Crystal record: Ga2MnO5 (Cmcm)

The starting structure is that of Al2TiO5 (Cmcm), with Ti replaced by Mn, and Al replaced by Ga.

VASP relaxed the atoms and the lattice in PBE+U, with PBE PAW potentials (O, Mn_pv, Ga_d), a 520 eV cutoff, Gaussian smearing of 0.05 eV, U = 3.9 eV on Mn d and 7×7×3 k-points along the computed cell's own vectors. r2SCAN was run once at that geometry, with no U, from the same starting spins. The spins are collinear and spin–orbit coupling is left out, so no moment has an orbital part. An atom's moment is the part within a sphere round it, so the atoms' moments needn't add up to the cell's. In a test, such moments on V to Ni lay typically 0.2 to 0.4 μB from measured ordered moments. In a test, a search of spin orders like the one below ended with antiparallel spins for three in four known antiferromagnets, and with parallel ones for seven in eight ferromagnets.

Computing times, on virtual CPUs of a shared Intel Xeon server
Method | k-points | Work | Runs | Total CPU time
PBE+U (VASP) | 7×7×3 | 1 cell of 16 atoms, relaxed | 3 | 45 min
r2SCAN (VASP) | 7×7×3 | 1 cell of 16 atoms, fixed geometry | 1 | 30 min
A total includes any relaxation, mostly from another method's geometry, and further runs for band edges, spin states, other properties or references, whose cells and meshes can differ.

The PBE+U formation energy is against the pure elements, each relaxed by the same method but with no U on Mn. It includes the fitted corrections of Wang et al. (2021) that the Materials Project uses: −0.687 eV for each O and −1.668 eV for each Mn. In a test on known compounds, such values lay typically 0.05 eV per atom from measured enthalpies, and over 0.18 in one case of ten. It doesn't show whether the crystal is stable against other compounds.

Net spin moment of the 16-atom cell: PBE+U gives 6.00 μB, r2SCAN gives 6.00 μB
Formation energy: PBE+U gives −2.035 eV/atom
Volume: PBE+U gives 11.20 Å³ per atom

In PBE+U the state given has parallel spins, and a gap at the computed k-points. Its spins started with sizes of 5 μB on Mn. The crystal was first relaxed from a start with parallel spins, and one other pattern of signs was then tried at that geometry. The first state is the one given. The other had antiparallel spins that cancel, and lay within 1 meV per atom of Mn of it, above or below. So small a difference leaves the true order open. The relaxation kept the symmetry of the atoms and their starting spins. Any distortions of under 0.02 Å were then averaged out.

The crystal is orthorhombic (Cmcm). Its 16-atom cell in POSCAR format:
Ga2MnO5
1.0
1.8668 -4.942 0
1.8668 4.942 0
0 0 9.709
O Mn Ga
10 2 4
Direct
0.191 0.809 0.5869
0.809 0.191 0.4131
0.809 0.191 0.0869
0.191 0.809 0.9131
0.447 0.553 0.6155
0.553 0.447 0.3845
0.7571 0.2429 0.75
0.2429 0.7571 0.25
0.447 0.553 0.8845
0.553 0.447 0.1155
0.3134 0.6866 0.75
0.6866 0.3134 0.25
0.3649 0.6351 0.4337
0.6351 0.3649 0.5663
0.3649 0.6351 0.0663
0.6351 0.3649 0.9337

Spin moments in μB, in the same order of atoms:
PBE+U: −0.05 −0.05 −0.05 −0.05 −0.01 −0.01 −0.09 −0.09 −0.01 −0.01 3.13 3.13 0.02 0.02 0.02 0.02
r2SCAN: −0.02 −0.02 −0.02 −0.02 0.04 0.04 −0.04 −0.04 0.04 0.04 2.90 2.90 0.02 0.02 0.02 0.02